Relaxed structures: Sr2AgHgBi2

Biaxial strain was applied to Sr2AgHgBi2 in the (0001) plane. Positive strain is tensile. Indices refer to the conventional cell of the ordered crystal (P3m1). The atoms and the rest of the lattice relaxed, so that the only stress is the imposed one.

Sr2AgHgBi2 (P3m1), relaxed in r2SCAN:
{"group": "P3m1", "cell": {"a": 4.917, "c": 18.192}, "sites": [["Ag", "1b", "1/3", "2/3", 0.6307], ["Ag", "1c", "2/3", "1/3", 0.8719], ["Bi", "1b", "1/3", "2/3", 0.397], ["Bi", "1b", "1/3", "2/3", 0.8624], ["Bi", "1c", "2/3", "1/3", 0.1549], ["Bi", "1c", "2/3", "1/3", 0.6263], ["Hg", "1b", "1/3", "2/3", 0.0871], ["Hg", "1c", "2/3", "1/3", 0.3394], ["Sr", "1a", 0, 0, 0.2547], ["Sr", "1a", 0, 0, 0.5091], ["Sr", "1a", 0, 0, 0.748], ["Sr", "1a", 0, 0, 0.9935]]}

Sr2AgHgBi2 (P3m1), relaxed in PBEsol:
{"group": "P3m1", "cell": {"a": 4.876, "c": 17.7}, "sites": [["Ag", "1b", "1/3", "2/3", 0.6136], ["Ag", "1c", "2/3", "1/3", 0.8621], ["Bi", "1b", "1/3", "2/3", 0.404], ["Bi", "1b", "1/3", "2/3", 0.8683], ["Bi", "1c", "2/3", "1/3", 0.1503], ["Bi", "1c", "2/3", "1/3", 0.6358], ["Hg", "1b", "1/3", "2/3", 0.088], ["Hg", "1c", "2/3", "1/3", 0.3434], ["Sr", "1a", 0, 0, 0.2583], ["Sr", "1a", 0, 0, 0.5106], ["Sr", "1a", 0, 0, 0.7481], ["Sr", "1a", 0, 0, 0.9925]]}

Sr2AgHgBi2 (P3m1), -1.5% biaxial strain in the (0001) plane, relaxed in r2SCAN:
{"group": "P3m1", "cell": {"a": 4.844, "c": 18.462}, "sites": [["Ag", "1b", "1/3", "2/3", 0.6288], ["Ag", "1c", "2/3", "1/3", 0.8725], ["Bi", "1b", "1/3", "2/3", 0.3976], ["Bi", "1b", "1/3", "2/3", 0.8627], ["Bi", "1c", "2/3", "1/3", 0.1549], ["Bi", "1c", "2/3", "1/3", 0.6273], ["Hg", "1b", "1/3", "2/3", 0.0875], ["Hg", "1c", "2/3", "1/3", 0.3396], ["Sr", "1a", 0, 0, 0.2546], ["Sr", "1a", 0, 0, 0.5092], ["Sr", "1a", 0, 0, 0.7479], ["Sr", "1a", 0, 0, 0.9926]]}

Sr2AgHgBi2 (P3m1), -1.5% biaxial strain in the (0001) plane, relaxed in PBEsol:
{"group": "P3m1", "cell": {"a": 4.803, "c": 18.037}, "sites": [["Ag", "1b", "1/3", "2/3", 0.6154], ["Ag", "1c", "2/3", "1/3", 0.8661], ["Bi", "1b", "1/3", "2/3", 0.4027], ["Bi", "1b", "1/3", "2/3", 0.8667], ["Bi", "1c", "2/3", "1/3", 0.1509], ["Bi", "1c", "2/3", "1/3", 0.6346], ["Hg", "1b", "1/3", "2/3", 0.0881], ["Hg", "1c", "2/3", "1/3", 0.3429], ["Sr", "1a", 0, 0, 0.2572], ["Sr", "1a", 0, 0, 0.5107], ["Sr", "1a", 0, 0, 0.7481], ["Sr", "1a", 0, 0, 0.9918]]}

Sr2AgHgBi2 (P3m1), -0.75% biaxial strain in the (0001) plane, relaxed in r2SCAN:
{"group": "P3m1", "cell": {"a": 4.881, "c": 18.325}, "sites": [["Ag", "1b", "1/3", "2/3", 0.6302], ["Ag", "1c", "2/3", "1/3", 0.8721], ["Bi", "1b", "1/3", "2/3", 0.3972], ["Bi", "1b", "1/3", "2/3", 0.8626], ["Bi", "1c", "2/3", "1/3", 0.1549], ["Bi", "1c", "2/3", "1/3", 0.6265], ["Hg", "1b", "1/3", "2/3", 0.0873], ["Hg", "1c", "2/3", "1/3", 0.3394], ["Sr", "1a", 0, 0, 0.2546], ["Sr", "1a", 0, 0, 0.5091], ["Sr", "1a", 0, 0, 0.7479], ["Sr", "1a", 0, 0, 0.9931]]}

Sr2AgHgBi2 (P3m1), -0.75% biaxial strain in the (0001) plane, relaxed in PBEsol:
{"group": "P3m1", "cell": {"a": 4.84, "c": 17.879}, "sites": [["Ag", "1b", "1/3", "2/3", 0.615], ["Ag", "1c", "2/3", "1/3", 0.8655], ["Bi", "1b", "1/3", "2/3", 0.4028], ["Bi", "1b", "1/3", "2/3", 0.8666], ["Bi", "1c", "2/3", "1/3", 0.151], ["Bi", "1c", "2/3", "1/3", 0.6347], ["Hg", "1b", "1/3", "2/3", 0.0882], ["Hg", "1c", "2/3", "1/3", 0.3429], ["Sr", "1a", 0, 0, 0.2575], ["Sr", "1a", 0, 0, 0.5105], ["Sr", "1a", 0, 0, 0.748], ["Sr", "1a", 0, 0, 0.9922]]}

Sr2AgHgBi2 (P3m1), +0.75% biaxial strain in the (0001) plane, relaxed in r2SCAN:
{"group": "P3m1", "cell": {"a": 4.954, "c": 18.05}, "sites": [["Ag", "1b", "1/3", "2/3", 0.6329], ["Ag", "1c", "2/3", "1/3", 0.872], ["Bi", "1b", "1/3", "2/3", 0.3967], ["Bi", "1b", "1/3", "2/3", 0.8619], ["Bi", "1c", "2/3", "1/3", 0.1545], ["Bi", "1c", "2/3", "1/3", 0.6257], ["Hg", "1b", "1/3", "2/3", 0.0865], ["Hg", "1c", "2/3", "1/3", 0.3393], ["Sr", "1a", 0, 0, 0.2544], ["Sr", "1a", 0, 0, 0.5093], ["Sr", "1a", 0, 0, 0.7481], ["Sr", "1a", 0, 0, 0.9938]]}

Sr2AgHgBi2 (P3m1), +0.75% biaxial strain in the (0001) plane, relaxed in PBEsol:
{"group": "P3m1", "cell": {"a": 4.913, "c": 17.409}, "sites": [["Ag", "1b", "1/3", "2/3", 0.6111], ["Ag", "1c", "2/3", "1/3", 0.8522], ["Bi", "1b", "1/3", "2/3", 0.4087], ["Bi", "1b", "1/3", "2/3", 0.8732], ["Bi", "1c", "2/3", "1/3", 0.145], ["Bi", "1c", "2/3", "1/3", 0.6409], ["Hg", "1b", "1/3", "2/3", 0.0862], ["Hg", "1c", "2/3", "1/3", 0.345], ["Sr", "1a", 0, 0, 0.2601], ["Sr", "1a", 0, 0, 0.5126], ["Sr", "1a", 0, 0, 0.7488], ["Sr", "1a", 0, 0, 0.9913]]}

Sr2AgHgBi2 (P3m1), +1.5% biaxial strain in the (0001) plane, relaxed in r2SCAN:
{"group": "P3m1", "cell": {"a": 4.991, "c": 17.909}, "sites": [["Ag", "1b", "1/3", "2/3", 0.6349], ["Ag", "1c", "2/3", "1/3", 0.8719], ["Bi", "1b", "1/3", "2/3", 0.3964], ["Bi", "1b", "1/3", "2/3", 0.8614], ["Bi", "1c", "2/3", "1/3", 0.154], ["Bi", "1c", "2/3", "1/3", 0.6252], ["Hg", "1b", "1/3", "2/3", 0.0858], ["Hg", "1c", "2/3", "1/3", 0.3392], ["Sr", "1a", 0, 0, 0.2543], ["Sr", "1a", 0, 0, 0.5095], ["Sr", "1a", 0, 0, 0.7482], ["Sr", "1a", 0, 0, 0.9942]]}

Sr2AgHgBi2 (P3m1), +1.5% biaxial strain in the (0001) plane, relaxed in PBEsol:
{"group": "P3m1", "cell": {"a": 4.949, "c": 17.154}, "sites": [["Ag", "1b", "1/3", "2/3", 0.6102], ["Ag", "1c", "2/3", "1/3", 0.8489], ["Bi", "1b", "1/3", "2/3", 0.4101], ["Bi", "1b", "1/3", "2/3", 0.875], ["Bi", "1c", "2/3", "1/3", 0.1422], ["Bi", "1c", "2/3", "1/3", 0.6432], ["Hg", "1b", "1/3", "2/3", 0.0853], ["Hg", "1c", "2/3", "1/3", 0.3455], ["Sr", "1a", 0, 0, 0.2604], ["Sr", "1a", 0, 0, 0.5133], ["Sr", "1a", 0, 0, 0.7495], ["Sr", "1a", 0, 0, 0.9914]]}

Sr2AgHgBi2 (P3m1), +1.5% biaxial strain in the (0001) plane, other dimensions held, relaxed in r2SCAN:
{"group": "P3m1", "cell": {"a": 4.991, "c": 18.187}, "sites": [["Ag", "1b", "1/3", "2/3", 0.6298], ["Ag", "1c", "2/3", "1/3", 0.8716], ["Bi", "1b", "1/3", "2/3", 0.3964], ["Bi", "1b", "1/3", "2/3", 0.8628], ["Bi", "1c", "2/3", "1/3", 0.1554], ["Bi", "1c", "2/3", "1/3", 0.6267], ["Hg", "1b", "1/3", "2/3", 0.0872], ["Hg", "1c", "2/3", "1/3", 0.3389], ["Sr", "1a", 0, 0, 0.2547], ["Sr", "1a", 0, 0, 0.509], ["Sr", "1a", 0, 0, 0.7482], ["Sr", "1a", 0, 0, 0.9943]]}

Sr2AgHgBi2 (P3m1), +1.5% biaxial strain in the (0001) plane, other dimensions held, relaxed in PBEsol:
{"group": "P3m1", "cell": {"a": 4.949, "c": 17.699}, "sites": [["Ag", "1b", "1/3", "2/3", 0.6131], ["Ag", "1c", "2/3", "1/3", 0.8609], ["Bi", "1b", "1/3", "2/3", 0.4038], ["Bi", "1b", "1/3", "2/3", 0.8697], ["Bi", "1c", "2/3", "1/3", 0.1493], ["Bi", "1c", "2/3", "1/3", 0.6361], ["Hg", "1b", "1/3", "2/3", 0.088], ["Hg", "1c", "2/3", "1/3", 0.3429], ["Sr", "1a", 0, 0, 0.2588], ["Sr", "1a", 0, 0, 0.5105], ["Sr", "1a", 0, 0, 0.7484], ["Sr", "1a", 0, 0, 0.9935]]}
